Relaxed structures: LaAgAsF

In LaAgAsF, every As atom was replaced by Sb or Bi. Each began in the structure of LaAgAsF, and the atoms and the lattice relaxed within its symmetry.

LaAgAsF (P4/nmm), relaxed in PBEsol (GPAW):
{"group": "P4/nmm", "origin": 2, "cell": {"a": 4.09, "c": 8.837}, "sites": [["Ag", "2a", 0.25, 0.75, 0], ["As", "2c", 0.25, 0.25, 0.2007], ["F", "2b", 0.25, 0.75, 0.5], ["La", "2c", 0.25, 0.25, 0.6774]]}

LaAgAsF (P4/nmm), relaxed in HSE06 (VASP):
{"group": "P4/nmm", "origin": 2, "cell": {"a": 4.109, "c": 9.067}, "sites": [["Ag", "2a", 0.25, 0.75, 0], ["As", "2c", 0.25, 0.25, 0.2021], ["F", "2b", 0.25, 0.75, 0.5], ["La", "2c", 0.25, 0.25, 0.6754]]}

LaAgSbF (P4/nmm), relaxed in PBEsol (GPAW):
{"group": "P4/nmm", "origin": 2, "cell": {"a": 4.276, "c": 8.976}, "sites": [["Ag", "2a", 0.25, 0.75, 0], ["F", "2b", 0.25, 0.75, 0.5], ["La", "2c", 0.25, 0.25, 0.666], ["Sb", "2c", 0.25, 0.25, 0.2029]]}

LaAgSbF (P4/nmm), relaxed in HSE06 (VASP):
{"group": "P4/nmm", "origin": 2, "cell": {"a": 4.29, "c": 9.303}, "sites": [["Ag", "2a", 0.25, 0.75, 0], ["F", "2b", 0.25, 0.75, 0.5], ["La", "2c", 0.25, 0.25, 0.6635], ["Sb", "2c", 0.25, 0.25, 0.2037]]}

LaAgBiF (P4/nmm), relaxed in PBEsol (GPAW):
{"group": "P4/nmm", "origin": 2, "cell": {"a": 4.364, "c": 8.985}, "sites": [["Ag", "2a", 0.25, 0.75, 0], ["Bi", "2c", 0.25, 0.25, 0.2097], ["F", "2b", 0.25, 0.75, 0.5], ["La", "2c", 0.25, 0.25, 0.6627]]}

LaAgBiF (P4/nmm), relaxed in HSE06 (VASP):
{"group": "P4/nmm", "origin": 2, "cell": {"a": 4.36, "c": 9.404}, "sites": [["Ag", "2a", 0.25, 0.75, 0], ["Bi", "2c", 0.25, 0.25, 0.2097], ["F", "2b", 0.25, 0.75, 0.5], ["La", "2c", 0.25, 0.25, 0.6596]]}

LaAgSbF (P4/nmm), held on the lattice of LaAgAsF, relaxed in r2SCAN (VASP):
{"group": "P4/nmm", "origin": 2, "cell": {"a": 4.112, "c": 9.061}, "sites": [["Ag", "2a", 0.25, 0.75, 0], ["F", "2b", 0.25, 0.75, 0.5], ["La", "2c", 0.25, 0.25, 0.6642], ["Sb", "2c", 0.25, 0.25, 0.2048]]}

LaAgSbF (P4/nmm), held on the lattice of LaAgAsF, relaxed in PBEsol (GPAW):
{"group": "P4/nmm", "origin": 2, "cell": {"a": 4.09, "c": 8.838}, "sites": [["Ag", "2a", 0.25, 0.75, 0], ["F", "2b", 0.25, 0.75, 0.5], ["La", "2c", 0.25, 0.25, 0.6668], ["Sb", "2c", 0.25, 0.25, 0.2053]]}

LaAgSbF (P4/nmm), held on the lattice of LaAgAsF, relaxed in HSE06 (VASP):
{"group": "P4/nmm", "origin": 2, "cell": {"a": 4.109, "c": 9.065}, "sites": [["Ag", "2a", 0.25, 0.75, 0], ["F", "2b", 0.25, 0.75, 0.5], ["La", "2c", 0.25, 0.25, 0.6649], ["Sb", "2c", 0.25, 0.25, 0.205]]}
